Relaxed structures: La3CuSiSe7

In La3CuSiSe7, every La atom was replaced by Sc, Lu or Bi. Each began in the structure of La3CuSiSe7, and the atoms and the lattice relaxed within its symmetry.

La3CuSiSe7 (P63), relaxed in PBEsol (VASP):
{"group": "P6_3", "cell": {"a": 10.624, "c": 6.035}, "sites": [["Cu", "2a", 0, 0, 0.0249], ["La", "6c", 0.1277, 0.7717, 0.0016], ["Se", "2b", "1/3", "2/3", 0.7894], ["Se", "6c", 0.0903, 0.8371, 0.5138], ["Se", "6c", 0.1055, 0.5223, 0.2708], ["Si", "2b", "1/3", "2/3", 0.4156]]}

Lu3CuSiSe7 (P63), held on the lattice of La3CuSiSe7, relaxed in PBEsol (VASP):
{"group": "P6_3", "cell": {"a": 10.623, "c": 6.034}, "sites": [["Cu", "2a", 0, 0, 0.0662], ["Lu", "6c", 0.1394, 0.7847, 0], ["Se", "2b", "1/3", "2/3", 0.7714], ["Se", "6c", 0.1053, 0.5252, 0.2352], ["Se", "6c", 0.1062, 0.8491, 0.5508], ["Si", "2b", "1/3", "2/3", 0.3927]]}
